Computed properties of Ta2NbW13 (Amm2)

This crystal was derived from Ta3W13 (Amm2) by replacing 33.3% of the Ta by Nb in an ordered pattern.

How was it computed?
The geometry is from r2SCAN (VASP, 450 eV cutoff) under symmetry constraints. Values from the machine-learned potential MACE-MPA-0 follow a separate relaxation.

Computing times, on virtual CPUs of a shared Intel Xeon server
Method | k-points | One run
r2SCAN (VASP) | 5×5×5 | not given
r2SCAN (GPAW) | 5×5×5 | 36 min on 8 CPUs
SCAN (VASP) | 5×5×5 | not given
MACE-MPA-0 | n/a | under 1 s on 1 CPU
PBEsol+DMFT (w2dynamics) | 6×6×6 | not given
One run is the wall time to compute the 16-atom cell from scratch, at fixed geometry with those k-points, plus any analysis of its bands, orbitals and charges, which differs between methods. DMFT's k-points and times are for primitive cells, which can have fewer atoms, and one run covers its bands and all the iterations of its loop.

The density of states is a broadened average over interpolated bands, and can be 20% or more from the value at the Fermi level itself.

Where are the atoms?
Orthorhombic, Amm2 (No. 38), with a = 6.382 Å, b = 9.035 Å, c = 9.036 Å
Nb 2a (0, 0, 0.000)
Ta 4c (0.251, 0, 0.746)
W 2a (0, 0, 0.495), 2b (1/2, 0, 0.000), 2b (1/2, 0, 0.495), 4c (0.251, 0, 0.248), 4d (0, 0.248, 0.247), 4e (1/2, 0.248, 0.247), 8f (0.251, 0.249, 0.497)

What is known of its stability?
At 0 K, MACE-MPA-0 finds no imaginary vibration at the zone centre.

What does the calculation predict?
Method | Formation energy (eV/atom) | Volume per atom (Å³) | Bulk modulus (GPa) | Density of states within 0.4 eV of E_F (states/eV per atom)
r2SCAN | −0.061 | 16.28 | n/a | 0.37
MACE-MPA-0 | −0.060 | 16.40 | 347 | n/a

It has no band gap in r2SCAN, and the states at the Fermi level are mainly W d. Dynamical mean-field theory (PBEsol+DMFT in w2dynamics; U = 3 eV and J = 0.48 eV on Nb d) describes the paramagnet at 600 K. Such results depend on U and J. The paramagnet is a Fermi liquid. It has a mass enhancement of 1.0 and no large unscreened d moment.